Relaxed structures: Y6ScInN8

In Y6ScInN8, one Y atom in 12 (site 1 of 4) was replaced by Zr or La. All runs used one cell of 32 atoms, in which the atoms and the lattice relaxed.

Zr substituting for Y (site 1 of 4) in Y6ScInN8 (P2/m), 1 in 12, relaxed in r2SCAN:
32
Lattice="0 -6.7914 0 5.8934 -3.3957 0.0085 -1.9484 3.3957 11.0215" pbc="T T T"
In 0.02 -6.791 0.045
N 4.882 -8.498 1.28
N 2.018 -6.791 1.273
N 4.882 -5.085 1.28
N 2.029 -3.396 1.284
Y 3.938 -6.791 2.683
Y 0.996 -5.091 2.689
Y 3.936 -3.396 2.696
Y 0.996 -1.7 2.689
N 2.948 -5.083 4.12
N 0.025 -3.396 4.105
N 2.948 -1.708 4.12
N 0.015 0 4.085
Y 1.973 -3.396 5.518
Y -0.975 -1.697 5.517
Y 1.976 0 5.521
Y -0.975 1.697 5.517
N 3.932 -6.791 6.947
N 0.951 -5.168 6.995
N 4.007 -3.396 7.006
N 0.951 -1.624 6.995
Y 0.003 -3.396 8.347
Zr 0.029 0 8.294
Y 2.961 -5.095 8.365
Y 2.961 -1.697 8.365
N 1.92 -3.396 9.727
N -0.898 -1.635 9.663
N 1.824 0 9.663
N -0.898 1.635 9.663
In 3.941 -3.396 11.027
Sc 0.982 -1.682 11.005
Sc 0.982 1.682 11.005

Zr substituting for Y (site 1 of 4) in Y6ScInN8 (P2/m), 1 in 12, relaxed in PBEsol:
32
Lattice="0 -6.7449 0 5.8532 -3.3725 0.0093 -1.9335 3.3725 10.9364" pbc="T T T"
In 0.018 -6.745 0.04
In 5.848 -6.745 0.009
N 4.843 -8.44 1.277
N 2.013 -6.745 1.266
N 4.843 -5.05 1.277
N 2.023 -3.372 1.276
Y 3.913 -6.745 2.664
Y 0.991 -5.056 2.668
Y 3.91 -3.372 2.678
Y 0.991 -1.689 2.668
N 2.928 -5.049 4.09
N 0.026 -3.372 4.073
N 2.928 -1.696 4.09
N 0.017 0 4.054
Y 1.961 -3.372 5.479
Y -0.967 -1.685 5.475
Y 1.963 0 5.479
Y -0.967 1.685 5.475
N 3.905 -6.745 6.895
N 0.947 -5.13 6.939
N 0.947 -1.615 6.939
N 3.978 -3.372 6.952
Zr 0.027 0 8.231
Y 2.941 -5.06 8.302
Y 0.003 -3.372 8.281
Y 2.941 -1.685 8.302
N 1.9 -3.372 9.649
N -0.886 -1.623 9.582
N 1.81 0 9.588
N -0.886 1.623 9.582
Sc 0.977 -1.671 10.921
Sc 0.977 1.671 10.921

La substituting for Y (site 1 of 4) in Y6ScInN8 (P2/m), 1 in 12, relaxed in r2SCAN:
32
Lattice="0 -6.8668 0 5.9643 -3.4334 0.0192 -1.9521 3.4334 11.1228" pbc="T T T"
In 5.958 -6.867 0.045
Sc 3.014 -8.548 0.051
Sc 3.014 -5.186 0.051
N 4.934 -8.576 1.349
N 2.098 -6.867 1.332
N 4.934 -5.157 1.349
N 2.069 -3.433 1.327
Y 4 -6.867 2.739
Y 1.016 -5.151 2.691
Y 3.997 -3.433 2.716
Y 1.016 -1.716 2.691
N 3.004 -5.159 4.142
N 0.021 -3.433 4.112
N 3.004 -1.708 4.142
N 0.027 0 4.123
Y 2.009 -6.867 5.545
Y 2.004 -3.433 5.546
Y 4.983 -8.579 5.557
Y 4.983 -5.155 5.557
N 1.034 -5.11 6.949
N 1.034 -1.757 6.949
N 3.986 -6.867 7.012
N 3.938 -3.433 6.962
Y 2.988 -5.151 8.425
Y 0.013 -3.433 8.417
Y 2.988 -1.716 8.425
La 0.003 0 8.461
N 1.939 -3.433 9.826
N -0.969 -1.769 9.859
N 2.015 0 9.857
N -0.969 1.769 9.859
In 3.993 0 11.122

La substituting for Y (site 1 of 4) in Y6ScInN8 (P2/m), 1 in 12, relaxed in PBEsol:
32
Lattice="0 -6.8201 0 5.9243 -3.4101 0.0212 -1.935 3.4101 11.0328" pbc="T T T"
Sc 2.994 -8.49 0.05
In 5.918 -6.82 0.045
Sc 2.994 -5.15 0.05
N 4.897 -8.519 1.347
N 2.094 -6.82 1.326
N 4.897 -5.122 1.347
N 2.065 -3.41 1.321
Y 3.976 -6.82 2.719
Y 1.011 -5.116 2.667
Y 3.973 -3.41 2.696
Y 1.011 -1.704 2.667
N 2.986 -5.124 4.113
N 0.026 -3.41 4.078
N 2.986 -1.696 4.113
N 0.031 0 4.089
Y 4.951 -8.521 5.514
Y 1.997 -6.82 5.501
Y 4.951 -5.12 5.514
Y 1.991 -3.41 5.498
N 1.03 -5.076 6.894
N 3.914 -3.41 6.907
N 1.03 -1.744 6.894
N 3.96 -6.82 6.958
Y 0.014 -3.41 8.348
Y 2.968 -5.116 8.358
Y 2.968 -1.704 8.358
La 0.002 0 8.392
N 1.921 -3.41 9.745
N -0.952 -1.756 9.776
N 1.995 0 9.775
N -0.952 1.756 9.776
In 3.97 0 11.037
